Crystal record: Pt8AgAu (P2/m)

This crystal was built from Pt4Ag (R-3m) by replacing 50% of the Ag by Au in an ordered pattern.

Method
Structure relaxed by r2SCAN in our DFT code. Relaxed separately: the hybrid HSE06 (our DFT code) and PBEsol (our DFT code).

Computing times, on virtual CPUs of a shared AMD EPYC server
Method | k-points | One run
r2SCAN (our DFT code) | 12×7×3 | 2.1 min on 1 CPU
PBEsol (our DFT code) | 12×7×3 | 64 s on 1 CPU
TM (VASP) | 12×7×3 | not given
r2SCAN+SOC (our DFT code) | 12×7×3 | 80 s on 4 CPUs
HSE06 (our DFT code) | 11×7×3 | 59 s on 8 CPUs
HISS (our DFT code) | 11×7×3 | 62 s on 8 CPUs
One run is the wall time to compute the 10-atom cell from scratch, at fixed geometry with those k-points, plus any analysis of its bands, orbitals and charges, which differs between methods.

HSE06 tends to make a metal's bands too wide and its moments too large, so a GGA is often nearer to measurement. The density of states is a broadened average over interpolated bands, and can be 20% or more from the value at the Fermi level itself.

Properties
Formation energy (eV/atom): r2SCAN gives −0.001, HSE06 gives −0.006, PBEsol gives 0.006
Volume per atom (Å³): r2SCAN gives 15.63, HSE06 gives 15.52, PBEsol gives 15.33
Bulk modulus (GPa): r2SCAN gives 236, PBEsol gives 254
Density of states within 0.4 eV of E_F (states/eV per atom): r2SCAN gives 1.17, HSE06 gives 0.88, PBEsol gives 1.22
Shear modulus (GPa): r2SCAN gives 54, PBEsol gives 63
Debye temperature from elasticity (K): r2SCAN gives 222, PBEsol gives 239

It has no band gap in r2SCAN, and the states at the Fermi level are mainly Pt d. It has none in HSE06 or HISS either.

Stability
At 0 K, PBEsol finds no imaginary vibration at the zone centre. Its r2SCAN energy of mixing from Pt4Ag and Pt4Au in the R-3m structure is −7 meV/atom.

Structure
{"space_group": "P2/m (No. 10)", "abc_angstrom": [4.821, 2.775, 11.795], "angles": [90, 97.94, 90], "sites": [["Au", "1a", 0, 0, 0], ["Ag", "1e", 0.5, 0.5, 0], ["Pt", "2m", 0.1997, 0, 0.599], ["Pt", "2n", 0.3001, 0.5, 0.4027], ["Pt", "2n", 0.0995, 0.5, 0.7961], ["Pt", "2m", 0.4006, 0, 0.2047]]}